Relaxed structures: Ge2PtS2Te2

Sheets with different numbers of (001) layers were taken from layered Ge2PtS2Te2, stacked as in the bulk. Indices refer to the conventional cell of the ordered crystal (C2/m). Each sheet stands free in vacuum, and its atoms and in-plane lattice relaxed.

Ge2PtS2Te2 (C2/m), relaxed in rVV10 (our DFT code):
{"group": "C2/m", "cell": {"a": 11.693, "b": 3.829, "c": 8.768, "beta": 118.47}, "sites": [["Ge", "4i", 0.2465, 0, 0.1999], ["Pt", "2a", 0, 0, 0], ["S", "4i", 0.1873, 0, 0.6148], ["Te", "4i", 0.0164, 0.5, 0.7931]]}

Ge2PtS2Te2 (C2/m), relaxed in r2SCAN+D3(BJ) (our DFT code):
{"group": "C2/m", "cell": {"a": 11.435, "b": 3.724, "c": 8.754, "beta": 117.72}, "sites": [["Ge", "4i", 0.2428, 0, 0.1976], ["Pt", "2a", 0, 0, 0], ["S", "4i", 0.1902, 0, 0.6216], ["Te", "4i", 0.0227, 0.5, 0.8]]}

A sheet of Ge2PtS2Te2 (C2/m), 1 layer, relaxed in HSE06+D3 (VASP):
7
Lattice="5.9498 0.017 0 -1.1424 3.4887 0 0 0 18.9381" pbc="T T F"
S 3.492 1.143 6.477
Te 0.455 2.08 7.919
Ge 2.976 2.906 7.889
Pt 0 0 9.469
Ge 1.831 0.6 11.05
Te 4.352 1.425 11.019
S 1.316 2.362 12.461

A sheet of Ge2PtS2Te2 (C2/m), 1 layer, relaxed in rVV10 (our DFT code):
7
Lattice="6.1245 0.0263 0 -1.1708 3.5753 0 0 0 18.9381" pbc="T T F"
S 3.614 1.183 6.43
Te 0.449 2.126 7.86
Ge 3.046 2.977 7.882
Pt 0 0 9.469
Ge 1.907 0.625 11.057
Te 4.505 1.475 11.078
S 1.34 2.418 12.509

A sheet of Ge2PtS2Te2 (C2/m), 1 layer, relaxed in r2SCAN+D3(BJ) (our DFT code):
7
Lattice="6.0042 0.0283 0 -1.1463 3.5003 0 0 0 18.9381" pbc="T T F"
S 3.545 1.161 6.476
Te 0.472 2.092 7.912
Ge 3.011 2.924 7.897
Pt 0 0 9.469
Ge 1.847 0.605 11.041
Te 4.386 1.436 11.026
S 1.313 2.368 12.462

A sheet of Ge2PtS2Te2 (C2/m), 2 layers, relaxed in HSE06+D3 (VASP):
14
Lattice="5.9551 0.0145 0 -1.1449 3.4963 0 0 0 26.6471" pbc="T T F"
S 3.506 1.148 6.312
Ge 2.991 2.915 7.722
Te 0.468 2.089 7.75
Pt 0.016 0.005 9.299
Te 4.38 1.434 10.849
Ge 1.858 0.609 10.86
S 1.333 2.372 12.264
S 4.439 3.389 14.383
Te 2.536 0.831 15.798
Ge 5.058 1.656 15.787
Pt 0.945 2.245 17.348
Te 0.493 0.162 18.897
Ge 2.781 2.846 18.925
S 3.41 1.117 20.335

A sheet of Ge2PtS2Te2 (C2/m), 2 layers, relaxed in rVV10 (our DFT code):
14
Lattice="6.1371 0.0156 0 -1.1795 3.602 0 0 0 26.6471" pbc="T T F"
S 3.619 1.185 6.404
Te 0.451 2.142 7.819
Ge 3.053 2.994 7.846
Pt 0.016 0.005 9.422
Ge 1.949 0.638 10.976
Te 4.55 1.49 11.028
S 1.351 2.437 12.419
S 4.597 3.5 14.228
Te 2.578 0.844 15.619
Ge 5.179 1.696 15.671
Pt 0.975 2.313 17.225
Te 0.54 0.177 18.828
Ge 2.896 2.942 18.801
S 3.509 1.149 20.243

A sheet of Ge2PtS2Te2 (C2/m), 2 layers, relaxed in r2SCAN+D3(BJ) (our DFT code):
14
Lattice="6.0088 0.0208 0 -1.1516 3.5167 0 0 0 26.6471" pbc="T T F"
S 3.558 1.165 6.432
Ge 3.024 2.937 7.847
Te 0.484 2.105 7.858
Pt 0.021 0.007 9.411
Ge 1.884 0.617 10.956
Te 4.423 1.449 10.966
S 1.33 2.382 12.367
S 4.499 3.42 14.281
Te 2.558 0.838 15.681
Ge 5.097 1.669 15.691
Pt 0.951 2.258 17.236
Te 0.488 0.16 18.79
Ge 2.805 2.865 18.8
S 3.423 1.121 20.215

A sheet of Ge2PtS2Te2 (C2/m), 3 layers, relaxed in HSE06+D3 (VASP):
21
Lattice="5.9582 0.0124 0 -1.1468 3.502 0 0 0 34.356" pbc="T T F"
S 3.52 1.153 6.227
Ge 3.005 2.923 7.635
Te 0.481 2.096 7.66
Pt 0.033 0.011 9.207
Ge 1.878 0.615 10.764
Te 4.4 1.441 10.755
S 1.35 2.381 12.165
S 4.452 3.397 14.223
Te 2.548 0.834 15.628
Ge 5.07 1.66 15.625
Pt 0.961 2.253 17.178
Te 0.52 0.17 18.728
Ge 2.809 2.859 18.731
S 3.428 1.123 20.133
S 0.571 2.126 22.191
Ge 1.191 0.39 23.592
Te 3.48 3.078 23.601
Pt 3.036 0.994 25.149
Ge 4.875 1.596 26.721
Te 1.44 2.41 26.696
S 4.36 3.366 28.129

A sheet of Ge2PtS2Te2 (C2/m), 3 layers, relaxed in rVV10 (our DFT code):
21
Lattice="6.1415 0.0113 0 -1.1829 3.6124 0 0 0 34.356" pbc="T T F"
S 3.606 1.181 6.394
Te 0.44 2.144 7.805
Ge 3.043 2.996 7.832
Pt 0.008 0.002 9.404
Ge 1.943 0.636 10.954
Te 4.546 1.489 11.006
S 1.348 2.441 12.394
S 4.605 3.508 14.195
Te 2.584 0.846 15.57
Ge 5.187 1.699 15.635
Pt 0.99 2.324 17.178
Ge 2.934 2.961 18.721
Te 0.579 0.19 18.786
S 3.516 1.151 20.161
S 0.632 2.207 21.963
Ge 1.219 0.399 23.402
Te 3.575 3.171 23.35
Pt 3.155 1.033 24.952
Ge 5.078 1.663 26.524
Te 1.54 2.504 26.551
S 4.515 3.478 27.962

A sheet of Ge2PtS2Te2 (C2/m), 3 layers, relaxed in r2SCAN+D3(BJ) (our DFT code):
21
Lattice="6.01 0.0181 0 -1.1535 3.5223 0 0 0 34.356" pbc="T T F"
S 3.573 1.17 6.398
Te 0.501 2.114 7.823
Ge 3.042 2.946 7.811
Pt 0.04 0.013 9.375
Ge 1.903 0.623 10.918
Te 4.444 1.455 10.928
S 1.351 2.392 12.326
S 4.515 3.429 14.23
Te 2.574 0.843 15.622
Ge 5.114 1.675 15.638
Pt 0.971 2.268 17.178
Te 0.522 0.171 18.734
Ge 2.839 2.88 18.718
S 3.437 1.126 20.126
S 0.592 2.144 22.03
Ge 1.192 0.391 23.438
Te 3.509 3.099 23.428
Pt 3.056 1.001 24.981
Ge 4.911 1.608 26.545
Te 1.441 2.422 26.533
S 4.38 3.384 27.958
